Computed properties of MgPb2SnTe2S2 (P2/m)

This crystal was built from MgPb2SnTe4 (P2/m) by replacing 50% of the Te by S in an ordered pattern.

Our DFT code relaxed the cell in r2SCAN, with our DFT code's soft PAW datasets, plane waves to 500 eV, Gaussian smearing of 0.02 eV. A copy was also relaxed with the hybrid HSE06 (our DFT code) and PBEsol (our DFT code).

Computing times, on virtual CPUs of a shared AMD EPYC server
Method | k-points | One run
r2SCAN (our DFT code) | 4×6×4 | 59 s on 1 CPU
r2SCAN (VASP) | 4×6×4 | not given
PBEsol (our DFT code) | 4×6×4 | 50 s on 1 CPU
TM (VASP) | 4×6×4 | not given
r2SCAN+rVV10 (our DFT code) | 4×6×4 | 33 s on 1 CPU
HSE06 (our DFT code) | 2×4×2 | 65 s on 1 CPU
One run is the wall time to compute the 8-atom cell from scratch, at fixed geometry with those k-points, plus any analysis of its bands, orbitals and charges, which differs between methods. Semilocal runs correct the energies, forces and stresses of HSE06 (our DFT code) for a coarse k-mesh, and a single run's time leaves them out.

A machine-learned potential finds that this structure, once disturbed, distorts and gains at least 43 meV per atom. Spin-orbit coupling is left out of the properties listed below, though the crystal holds Pb and Te. The formation energy's elemental references include the S8 molecule. The HSE06 k-mesh is coarse, which can put its gap about 0.1 eV off.

The crystal is monoclinic, P2/m (No. 10), with a = 7.524 Å, b = 4.260 Å, c = 7.552 Å, β = 110.6°. Its sites are Mg 1f (0, 1/2, 1/2); Sn 1g (1/2, 0, 1/2); Te 2m (0.229, 0, 0.724); S 2n (0.251, 1/2, 0.261); Pb 1a (0, 0, 0), 1e (1/2, 1/2, 0).

Property | Method and value
Band gap (eV) | r2SCAN gives 0.06, HSE06 gives 0.22, PBEsol gives 0.00
Formation energy (eV/atom) | r2SCAN gives −0.591, HSE06 gives −0.531, PBEsol gives −0.500
Volume per atom (Å³) | r2SCAN gives 28.33, HSE06 gives 28.19, PBEsol gives 27.32
Bulk modulus (GPa) | PBEsol gives 52
Shear modulus (GPa) | PBEsol gives 27
Debye temperature from elasticity (K) | PBEsol gives 221

The r2SCAN gap is so narrow that the bands may be crossed or inverted. The hybrid ωB97X in the program VASP has no result, as it ends with partly filled bands, in which exact exchange at long range can trap a run.

At 0 K, r2SCAN finds it unstable, with imaginary vibration at the zone centre (down to 159i cm⁻¹).